Crystal record: Cs2ScInI4Br2 (P-1)

This crystal was modelled from Rb2ScInI6 (R3) by replacing 33.3% of the I by Br in an ordered pattern, then replacing Rb by Cs.

We optimised the atoms and lattice with plane-wave r2SCAN in our DFT code, keeping the symmetry. We then ran the hybrid HSE06 (our DFT code) on the result. For comparison we relaxed it with PBEsol (our DFT code).

Computing times, on virtual CPUs of a shared AMD EPYC server
Method | k-points | One run
r2SCAN (our DFT code) | 4×4×4 | 2.5 min on 1 CPU
PBEsol (our DFT code) | 4×4×4 | 85 s on 1 CPU
MS2 (VASP) | 4×4×4 | not given
r2SCAN-L (VASP) | 4×4×4 | not given
HSE06 (our DFT code) | 2×2×2 | 72 s on 1 CPU
LC-ωPBE (VASP) | 2×2×2 | not given
One run is the wall time to compute the 10-atom cell from scratch, at fixed geometry with those k-points, plus any analysis of its bands, orbitals and charges, which differs between methods.

Spin-orbit coupling is left out of the properties listed below, though the crystal holds I. The formation energy's elemental references include the Br2 molecule and the I2 molecule.

The crystal is triclinic (P-1). Its primitive cell in fractional coordinates:
a, b, c = 8.148, 8.805, 8.385 Å; α, β, γ = 59.49°, 64.28°, 60.21°
Sc 0.721 0.721 0.721
Cs 0.99 0.9512 0.9511
Cs 0.4521 0.4909 0.491
In 0.221 0.221 0.221
I 0.488 0.9396 0.9682
I 0.887 0.0124 0.4444
I 0.555 0.4297 0.9976
I 0.954 0.5025 0.4739
Br 0.0085 0.5517 0.8878
Br 0.4336 0.8904 0.5543

Property | r2SCAN | HSE06 | PBEsol
Band gap (eV) | 2.17 | 2.90 | 1.80
Formation energy (eV/atom) | −1.681 | n/a | −1.511
Volume per atom (Å³) | 43.62 | n/a | 41.32
Mean static permittivity | 13.3 | n/a | 13.4
Bulk modulus (GPa) | n/a | n/a | 15

In r2SCAN the gap is nearly direct; the valence edge is mainly I p and In s; the conduction edge is mainly Sc d. LC-ωPBE typically makes a semiconductor's gap 4.5 eV too wide. The hybrid LC-ωPBE in the program VASP disagrees on the band gap, giving 7.45 eV.

At 0 K, r2SCAN finds no imaginary vibration at the zone centre, though the machine-learned potential SevenNet-l3i5 finds a vibration that is very soft or unstable.